Crystal record: Zr2WMo (P4mm)

This crystal was derived from Sc2WMo (P4mm) by replacing Sc by Zr.

The geometry is from r2SCAN (our DFT code, 500 eV cutoff) under symmetry constraints. Values from PBEsol (our DFT code) follow a separate relaxation.

Computing times, on virtual CPUs of a shared AMD EPYC server
Method | k-points | One run
r2SCAN (our DFT code) | 12×12×5 | 53 s on 1 CPU
PBEsol (our DFT code) | 12×12×5 | 35 s on 1 CPU
r2SCAN-L (VASP) | 12×12×5 | not given
r2SCAN+SOC (our DFT code) | 12×12×5 | 91 s on 1 CPU
HSE06 (our DFT code) | 10×10×4 | 94 s on 2 CPUs
PBEsol+DMFT (w2dynamics) | 14×14×6 | not given
One run is the wall time to compute the 4-atom cell from scratch, at fixed geometry with those k-points, plus any analysis of its bands, orbitals and charges, which differs between methods. DMFT's k-points and times are for primitive cells, which can have fewer atoms, and one run covers its bands and all the iterations of its loop.

The plasma energy is the unscreened one, from the bands' slopes on the Fermi surface, which was sampled on a fine grid of its own, and not on the k-mesh. It is not the plasmon's energy, which is shifted by transitions between bands. Among metals that have been measured, Drude fits to optical data mostly come within 10% of such values for simple and noble metals. They are up to about 40% lower for transition metals and their compounds, and lower still for strongly correlated ones. The mean over directions is a root mean square. Spin-orbit coupling can matter with W: in tests on metals with 5d elements, it lowered the plasma energy by 5% typically and 17% at most. The resistivity is only the part that phonons cause in a perfect, ordered crystal, by the Boltzmann equation with harmonic phonons and no thermal expansion. In tests, half of 74 compounds measured 1.1 to 2 times r2SCAN's value, or 1.2 to 2.1 times PBEsol's, in part from their defects. A quarter measured more, carbides often several times as much, and a few about a third less than was computed. Spin-orbit coupling is left out, and can matter with W: in tests with Ta, W, Re, Ir and Pt, leaving it out put the resistivity 4 to 36% low. The mean over directions is the inverse of the mean conductivity, and is near a polycrystal's value.

The crystal is tetragonal (P4mm). Its primitive cell in POSCAR format:
Zr2WMo
1.0
3.2235 0 0
0 3.2235 0
0 0 7.328
Zr Mo W
2 1 1
Direct
0 0 0.0218
0.5 0.5 0.3219
0.5 0.5 0.7719
0 0 0.5794

Property | r2SCAN | PBEsol
Formation energy (eV/atom) | 0.054 | 0.024
Volume per atom (Å³) | 19.04 | 18.40
Resistivity from phonons at 300 K (mean over directions), in μΩ cm | 28.0 | 20.8
Drude plasma energy (mean over directions), in eV | 4.99 | 5.38

It has no band gap in r2SCAN. It has none in HSE06 either. Dynamical mean-field theory (PBEsol+DMFT in w2dynamics; U = 3.2 eV and J = 0.53 eV on Mo d) describes the paramagnet at 600 K. Such results depend on U and J. The paramagnet is a Fermi liquid. It has a mass enhancement of 1.0 and no large unscreened d moment.

At 0 K, r2SCAN finds no imaginary vibration in a supercell of 128 atoms. In r2SCAN it is unstable against its elements.